Crystal record: SnSi6C7 (I-4m2)

The starting structure is that of SiC (F-43m), with 1/7 of the Si replaced by Sn in one ordered arrangement.

Method
We optimised the atoms and lattice with plane-wave PBE in VASP, keeping the symmetry. For comparison we relaxed it with the machine-learned potential PET-OMat-S.

Computing times, on virtual CPUs of a shared server
Method | k-points | One run
PBE (VASP) | 8×8×8 | 4.1 min on 1 CPU
PET-OMat-S | n/a | under 1 s on 1 CPU
One run is the wall time to compute the 14-atom cell from scratch, at fixed geometry with those k-points, plus any analysis of its bands, orbitals and charges, which differs between methods.

The formation energy's elemental references include diamond-cubic C.

Structure
Tetragonal, I-4m2 (No. 119), with a = 3.161 Å, c = 31.468 Å
C 4e (0, 0, 0.0686), 4e (0, 0, 0.3628), 4e (0, 0, 0.2046), 2b (0, 0, 1/2)
Si 4f (0, 1/2, 0.1716), 4f (1/2, 0, 0.1029), 4f (0, 1/2, 0.0343)
Sn 2d (1/2, 0, 1/4)

Si has 4 C at 1.89 to 1.92 Å; Sn has 4 C at 2.13 Å.

Properties
Method | Band gap (eV) | Formation energy (eV/atom) | Volume per atom (Å³) | Bulk modulus (GPa)
PBE | 1.09 | −0.065 | 11.23 | n/a
PET-OMat-S | n/a | −0.064 | 11.21 | 192

In PBE the gap is direct; the valence edge is mainly C p; the conduction edge is mainly Si p and C s. The tight-binding model GFN1-xTB disagrees on the band gap, giving 1.82 eV.

Stability
At 0 K, PET-OMat-S finds no imaginary vibration in a supercell of 56 atoms.